CaMg4Co (Cmmm)

The starting structure is that of Mg4TbCu (Cmmm), with Cu replaced by Co, and Tb replaced by Ca.

VASP relaxed the atoms and the lattice in PBE, with PBE PAW potentials (Mg, Ca_pv, Co), a 520 eV cutoff, Gaussian smearing of 0.1 eV and 3×3×6 k-points along the computed cell's own vectors. The spins are collinear and spin–orbit coupling is left out, so no moment has an orbital part. An atom's moment is the part within a sphere round it, so the atoms' moments needn't add up to the cell's. In a test, such moments on V to Ni lay typically 0.2 to 0.4 μB from measured ordered moments. In a test, a search of spin orders like the one below ended with antiparallel spins for three in four known antiferromagnets, and with parallel ones for seven in eight ferromagnets.

Computing times, on virtual CPUs of a shared Intel Xeon server
Method | k-points | Work | Runs | Total CPU time
PBE (VASP) | 3×3×6 | 1 cell of 24 atoms, relaxed | 4 | 3 h
A total includes any relaxation, mostly from another method's geometry, and further runs for band edges, spin states, other properties or references, whose cells and meshes can differ.

The PBE formation energy is against the pure elements, each relaxed by the same method, and has no fitted corrections. In a test on known compounds, such values lay typically 0.05 eV per atom from measured enthalpies, and over 0.18 in one case of ten.

The crystal is orthorhombic, Cmmm (No. 65), with a = 12.731 Å, b = 19.103 Å, c = 4.354 Å. These and the sites are of the conventional cell, and the computed one has 24 atoms.

Element | Site | Position | Spin moment in PBE (μB)
Mg | 8q | 0.1256, 0.2544, 1/2 | 0.00
Mg | 4i | 0, 0.1676, 0 | 0.00
Mg | 8q | 0.1314, 0.0844, 1/2 | −0.01
Mg | 8p | 0.2506, 0.1657, 0 | −0.01
Mg | 2c | 0, 1/2, 1/2 | −0.01
Mg | 2a | 0, 0, 0 | 0.00
Ca | 4g | 0.2930, 0, 0 | −0.06
Ca | 4i | 0, 0.3617, 0 | −0.05
Co | 8q | 0.3407, 0.1062, 1/2 | 0.67

Net spin moment of the 24-atom cell: PBE gives 1.84 μB
Formation energy: PBE gives 0.062 eV/atom
Volume: PBE gives 22.06 Å³ per atom

In PBE the state given has parallel spins, and no gap or one of under 0.1 eV. Its spins started with sizes of 2.5 μB on Co. The crystal was first relaxed from a start with parallel spins, and two other patterns of signs were then tried at that geometry. The first state is the one given. The nearest other had antiparallel spins that cancel, and lay 1 meV per atom of Co above it. So small a difference leaves the true order open. The relaxation kept the symmetry of the atoms and their starting spins. Any distortions of under 0.02 Å were then averaged out.

As the formation energy is positive, the crystal is unstable against its elements in this method.